Relaxed structures: FeCoNi2B4

In FeCoNi2B4, one Fe atom in 4 was replaced by Al or Mn. All runs used one cell of 32 atoms, in which the atoms and the lattice relaxed.

Al substituting for Fe in FeCoNi2B4 (Pm), 1 in 4, relaxed in LDA:
32
Lattice="-3.8474 0 5.304 3.9005 0 5.3434 -3.8739 5.911 -0.0197" pbc="T T T"
Fe -2.367 4.433 0.964
Co -4.351 5.87 1.684
B -2.374 2.959 2.422
B -2.374 5.908 2.422
B -1.448 1.488 2.782
B -1.444 4.433 2.795
Ni -3.412 1.492 3.595
Ni 0.462 1.464 3.615
Ni -3.395 4.433 3.607
Ni -1.473 0.036 4.349
Ni -1.447 3.011 4.377
Ni -1.447 5.856 4.377
B 0.415 0.035 5.134
B -3.459 2.921 5.115
B -3.347 0.022 5.179
B 0.527 2.934 5.199
B -4.332 1.457 5.537
B -4.377 4.433 5.473
B -0.287 4.433 5.499
B -0.458 1.498 5.556
Al -2.345 4.433 6.22
Fe -2.385 1.504 6.277
Fe 1.489 1.452 6.297
Co -4.284 2.961 6.999
Co -0.451 2.997 7.028
Co -4.284 5.906 6.999
B 1.506 0.039 7.842
B -2.368 2.916 7.823
B -1.422 1.467 8.106
B -1.412 4.433 8.194
Ni -3.341 4.433 8.905
Ni -1.446 2.92 9.673

Mn substituting for Fe in FeCoNi2B4 (Pm), 1 in 4, relaxed in LDA:
32
Lattice="-3.8505 0 5.206 3.8778 0 5.2262 -3.8642 5.9592 -0.0101" pbc="T T T"
Fe -2.404 4.469 0.925
Co -0.455 0.004 1.697
B 1.471 0.006 2.381
B -2.393 2.974 2.371
B -1.454 1.485 2.732
B -1.45 4.469 2.722
Ni -3.387 1.488 3.535
Ni 0.477 1.492 3.545
Ni -3.382 4.469 3.53
Ni -1.452 0.002 4.266
Ni -1.444 2.984 4.261
Ni -1.444 5.955 4.261
B -3.37 0 5.091
B -3.384 2.981 5.082
B 0.495 2.98 5.102
B -3.384 5.958 5.082
B -4.322 1.484 5.423
B -0.458 1.495 5.433
B -4.322 4.469 5.426
B -0.453 4.469 5.433
Fe -2.395 1.507 6.143
Fe 1.469 1.472 6.153
Mn -2.407 4.469 6.152
Co -0.466 0.016 6.903
Co -4.33 2.963 6.893
Co -0.442 2.976 6.913
B -2.38 2.981 7.596
B -2.38 5.957 7.596
B -1.44 1.495 7.948
B -1.427 4.469 7.953
Ni -3.372 4.469 8.735
Ni -1.439 2.978 9.482
